Ta11V2Fe6Co7 (R-3m)

The starting structure is that of TaCo (R-3m), with the Ta on one of its sites replaced by V, and the Co on one of its sites replaced by Fe.

Method
VASP relaxed the atoms and the lattice in PBE, with PBE PAW potentials (V_pv, Fe_pv, Co, Ta_pv), a 520 eV cutoff, Gaussian smearing of 0.1 eV and 6×6×6 k-points along the computed cell's own vectors. The spins are collinear and spin–orbit coupling is left out, so no moment has an orbital part. An atom's moment is the part within a sphere round it, so the atoms' moments needn't add up to the cell's. In a test, such moments on V to Ni lay typically 0.2 to 0.4 μB from measured ordered moments. In a test, a search of spin orders like the one below ended with antiparallel spins for three in four known antiferromagnets, and with parallel ones for seven in eight ferromagnets.

Computing times, on virtual CPUs of a shared Intel Xeon server
Method | k-points | Work | Runs | Total CPU time
PBE (VASP) | 6×6×6 | 1 cell of 26 atoms, relaxed | 5 | 87 h
A total includes any relaxation, mostly from another method's geometry, and further runs for band edges, spin states, other properties or references, whose cells and meshes can differ.

The PBE formation energy is against the pure elements, each relaxed by the same method, and has no fitted corrections. In a test on known compounds, such values lay typically 0.05 eV per atom from measured enthalpies, and over 0.18 in one case of ten. It doesn't show whether the crystal is stable against other compounds.

Structure
The crystal is trigonal (R-3m). Its 26-atom cell in extended XYZ format, in Å:
26
Lattice="-4.8684 0 0 2.4342 -4.2161 0 2.4342 1.4054 17.6391" pbc="T T T"
V -2.434 -1.405 4.532
V 2.434 -1.405 13.107
Fe -3.618 -0.722 2.136
Fe -1.25 -0.722 2.136
Fe -2.434 -2.772 2.136
Fe 3.618 -2.089 15.504
Fe 1.25 -2.089 15.504
Fe 2.434 -0.038 15.504
Co -1.236 -2.097 10.808
Co 1.236 -2.097 10.808
Co -2.434 -0.022 10.808
Co 1.236 -0.714 6.831
Co -1.236 -0.714 6.831
Co 2.434 -2.789 6.831
Co 2.434 -1.405 8.82
Ta 0 0 17.229
Ta 0 -2.811 8.578
Ta 0 0 9.061
Ta 0 -2.811 0.41
Ta 0 0 14.412
Ta 0 -2.811 5.838
Ta 0 0 11.801
Ta 0 -2.811 3.227
Ta 0 -2.811 13.142
Ta 0 0 4.497
Ta 0 0 0

Spin moments in μB, in the same order of atoms:
PBE: −0.21 −0.21 1.45 1.45 1.45 1.45 1.45 1.45 0.16 0.16 0.16 0.16 0.16 0.16 0.91 −0.03 0.02 0.02 −0.03 −0.10 −0.03 −0.03 −0.10 0.00 0.00 −0.16

Results
Property | Method and value
Net spin moment of the 26-atom cell | PBE gives 9.47 μB
Formation energy | PBE gives −0.178 eV/atom
Volume | PBE gives 13.93 Å³ per atom

In PBE the state given has antiparallel spins that don't cancel, and no gap or one of under 0.1 eV. Its spins started with sizes of 2.5 μB on V, 3 μB on Fe and 2.5 μB on Co. The crystal was first relaxed from a start with parallel spins, and two other patterns of signs were then tried at that geometry. The first state is the one given. The nearest other had antiparallel spins that cancel, and lay within 1 meV per atom of Co or Fe of it, above or below. So small a difference leaves the true order open. The relaxation kept the symmetry of the atoms and their starting spins. Any distortions of under 0.02 Å were then averaged out.